K2CoVF8 (Cmme)

The starting structure is that of CsVF4 (P2/c), with the V on one of its sites replaced by Co, and Cs replaced by K.

Method
VASP relaxed the atoms and the lattice in PBE+U, with PBE PAW potentials (F, K_sv, V_pv, Co), a 520 eV cutoff, Gaussian smearing of 0.05 eV, U = 3.25 eV on V d, U = 3.32 eV on Co d and 4×4×4 k-points along the computed cell's own vectors. r2SCAN was run once at that geometry, with no U, from the same starting spins. The spins are collinear and spin–orbit coupling is left out, so no moment has an orbital part. An atom's moment is the part within a sphere round it, so the atoms' moments needn't add up to the cell's. In a test, such moments on V to Ni lay typically 0.2 to 0.4 μB from measured ordered moments. In a test, a search of spin orders like the one below ended with antiparallel spins for three in four known antiferromagnets, and with parallel ones for seven in eight ferromagnets.

Computing times, on virtual CPUs of a shared Intel Xeon server
Method | k-points | Work | Runs | Total CPU time
PBE+U (VASP) | 4×4×4 | 1 cell of 24 atoms, relaxed | 9 | 110 h
r2SCAN (VASP) | 4×4×4 | 1 cell of 24 atoms, fixed geometry | 1 | 5.4 h
A total includes any relaxation, mostly from another method's geometry, and further runs for band edges, spin states, other properties or references, whose cells and meshes can differ.

The PBE+U formation energy is against the pure elements, each relaxed by the same method but with no U on V or Co. It includes the fitted corrections of Wang et al. (2021) that the Materials Project uses: −0.462 eV for each F, −1.700 eV for each V and −1.638 eV for each Co. In a test on known compounds, such values lay typically 0.05 eV per atom from measured enthalpies, and over 0.18 in one case of ten. It doesn't show whether the crystal is stable against other compounds.

Results
Net spin moment of the 24-atom cell: PBE+U gives 8.00 μB, r2SCAN gives 8.66 μB
Formation energy: PBE+U gives −2.916 eV/atom
Volume: PBE+U gives 15.32 Å³ per atom

In PBE+U the state given has parallel spins, and a gap at the computed k-points. Its spins started with sizes of 3 μB on V and 4 μB on Co. The crystal was first relaxed from a start with parallel spins, and two other patterns of signs were then tried at that geometry. The first state is the one given. The nearest other had antiparallel spins that don't cancel, with a net moment of 2.00 μB for this cell, and lay 15 meV per atom of Co or V above it. An order that wasn't tried may lie lower. The same was done from low starting moments on Co, which ended 69 meV per atom higher, with up to 1.0 μB on Co. The relaxation kept the symmetry of the atoms and their starting spins. Any distortions of under 0.02 Å were then averaged out. The crystal started in the space group P2/c and ended in Cmme. r2SCAN reached another spin state than PBE+U did.

Structure
The crystal is orthorhombic, Cmme (No. 67), with a = 11.067 Å, b = 11.097 Å, c = 5.986 Å. These and the sites are of the conventional cell, and the computed one has 24 atoms.

Element | Site | Position | Spin moment in PBE+U (μB) | Spin moment in r2SCAN (μB)
F | 16o | 0.3778, 0.1104, 0.0992 | 0.02 | 0.03
F | 8m | 0, 0.0598, 0.2845 | −0.02 | −0.03
F | 8n | 0.1928, 1/4, 0.2980 | 0.04 | 0.08
K | 4g | 0, 1/4, 0.5545 | 0.00 | 0.00
K | 4b | 1/4, 0, 1/2 | 0.00 | 0.00
V | 4c | 0, 0, 0 | 1.04 | 1.16
Co | 4e | 1/4, 1/4, 0 | 2.77 | 2.84